Relaxed structures: CuGaSe2

In CuGaSe2, one Ga atom in 8 was replaced by C, W or Ir. All runs used one cell of 32 atoms, in which the atoms and the lattice relaxed.

CuGaSe2 (I-42d), relaxed in HISS:
{"group": "I-42d", "cell": {"a": 5.626, "c": 11.03}, "sites": [["Cu", "4a", 0, 0, 0], ["Ga", "4b", 0, 0, 0.5], ["Se", "8d", 0.246, 0.25, 0.625]]}

C substituting for Ga in CuGaSe2 (I-42d), 1 in 8, relaxed in r2SCAN:
{"group": "I-4", "cell": {"a": 7.879, "c": 21.922}, "sites": [["C", "2b", 0, 0, 0.5], ["Cu", "4e", 0, 0, 0.2449], ["Cu", "4f", 0, 0.5, 0.5019], ["Cu", "8g", 0.2394, 0.2431, 0.6217], ["Ga", "2a", 0, 0, 0], ["Ga", "2c", 0, 0.5, 0.25], ["Ga", "2d", 0, 0.5, 0.75], ["Ga", "8g", 0.2438, 0.7546, 0.6225], ["Se", "8g", 0.0015, 0.7559, 0.3114], ["Se", "8g", 0.0021, 0.2311, 0.5546], ["Se", "8g", 0.0022, 0.2522, 0.0626], ["Se", "8g", 0.0035, 0.7465, 0.8162]]}

C substituting for Ga in CuGaSe2 (I-42d), 1 in 8, relaxed in PBEsol:
{"group": "I-4", "cell": {"a": 7.822, "c": 21.835}, "sites": [["C", "2b", 0, 0, 0.5], ["Cu", "4e", 0, 0, 0.2439], ["Cu", "4f", 0, 0.5, 0.5015], ["Cu", "8g", 0.2388, 0.2412, 0.6214], ["Ga", "2a", 0, 0, 0], ["Ga", "2c", 0, 0.5, 0.25], ["Ga", "2d", 0, 0.5, 0.75], ["Ga", "8g", 0.2433, 0.7548, 0.6224], ["Se", "8g", 0.0032, 0.759, 0.311], ["Se", "8g", 0.0037, 0.2303, 0.5536], ["Se", "8g", 0.0044, 0.2544, 0.0627], ["Se", "8g", 0.0066, 0.7477, 0.8168]]}

W substituting for Ga in CuGaSe2 (I-42d), 1 in 8, spin-polarized, relaxed in r2SCAN:
{"group": "I-4", "cell": {"a": 7.93, "c": 22.318}, "sites": [["Cu", "4e", 0, 0, 0.2519], ["Cu", "4f", 0, 0.5, 0.0005], ["Cu", "8g", 0.2481, 0.7512, 0.375], ["Ga", "2a", 0, 0, 0], ["Ga", "2c", 0, 0.5, 0.25], ["Ga", "2d", 0, 0.5, 0.75], ["Ga", "8g", 0.2438, 0.2491, 0.8741], ["Se", "8g", 0.0004, 0.2495, 0.313], ["Se", "8g", 0.0012, 0.2521, 0.5621], ["Se", "8g", 0.0023, 0.251, 0.0625], ["Se", "8g", 0.0074, 0.7533, 0.8113], ["W", "2b", 0, 0, 0.5]]}

W substituting for Ga in CuGaSe2 (I-42d), 1 in 8, spin-polarized, relaxed in PBEsol:
{"group": "I-4", "cell": {"a": 7.877, "c": 22.244}, "sites": [["Cu", "4e", 0, 0, 0.2516], ["Cu", "4f", 0, 0.5, 0.0005], ["Cu", "8g", 0.2473, 0.7505, 0.3751], ["Ga", "2a", 0, 0, 0], ["Ga", "2c", 0, 0.5, 0.25], ["Ga", "2d", 0, 0.5, 0.75], ["Ga", "8g", 0.2435, 0.2499, 0.8741], ["Se", "8g", 0.0017, 0.7531, 0.3129], ["Se", "8g", 0.0039, 0.2533, 0.0624], ["Se", "8g", 0.0043, 0.2526, 0.5615], ["Se", "8g", 0.0106, 0.7554, 0.8114], ["W", "2b", 0, 0, 0.5]]}

W substituting for Ga in CuGaSe2 (I-42d), 1 in 8, spin-polarized, relaxed in HISS:
{"group": "I-4", "cell": {"a": 7.956, "c": 22.192}, "sites": [["Cu", "4e", 0, 0, 0.2522], ["Cu", "4f", 0, 0.5, 0.0008], ["Cu", "8g", 0.2492, 0.2495, 0.6253], ["Ga", "2a", 0, 0, 0], ["Ga", "2c", 0, 0.5, 0.25], ["Ga", "2d", 0, 0.5, 0.75], ["Ga", "8g", 0.2445, 0.2478, 0.874], ["Se", "8g", 0.0011, 0.7526, 0.0626], ["Se", "8g", 0.0019, 0.7502, 0.8111], ["Se", "8g", 0.0039, 0.2536, 0.313], ["Se", "8g", 0.0042, 0.7488, 0.5635], ["W", "2b", 0, 0, 0.5]]}

Ir substituting for Ga in CuGaSe2 (I-42d), 1 in 8, relaxed in r2SCAN:
{"group": "I-4", "cell": {"a": 7.961, "c": 21.927}, "sites": [["Cu", "4e", 0, 0, 0.251], ["Cu", "4f", 0, 0.5, 0], ["Cu", "8g", 0.2448, 0.25, 0.6245], ["Ga", "2a", 0, 0, 0], ["Ga", "2c", 0, 0.5, 0.25], ["Ga", "2d", 0, 0.5, 0.75], ["Ga", "8g", 0.2447, 0.7458, 0.6231], ["Ir", "2b", 0, 0, 0.5], ["Se", "8g", 0.0008, 0.2479, 0.3135], ["Se", "8g", 0.002, 0.2508, 0.0629], ["Se", "8g", 0.0042, 0.752, 0.8123], ["Se", "8g", 0.0052, 0.2535, 0.559]]}

Ir substituting for Ga in CuGaSe2 (I-42d), 1 in 8, relaxed in PBEsol:
{"group": "I-4", "cell": {"a": 7.897, "c": 21.946}, "sites": [["Cu", "4e", 0, 0, 0.2505], ["Cu", "4f", 0, 0.5, 0.5008], ["Cu", "8g", 0.2479, 0.2496, 0.6247], ["Ga", "2a", 0, 0, 0], ["Ga", "2c", 0, 0.5, 0.25], ["Ga", "2d", 0, 0.5, 0.75], ["Ga", "8g", 0.2441, 0.7464, 0.6233], ["Ir", "2b", 0, 0, 0.5], ["Se", "8g", 0.0019, 0.7547, 0.3133], ["Se", "8g", 0.0033, 0.254, 0.0625], ["Se", "8g", 0.0064, 0.7543, 0.8124], ["Se", "8g", 0.0089, 0.2522, 0.5594]]}
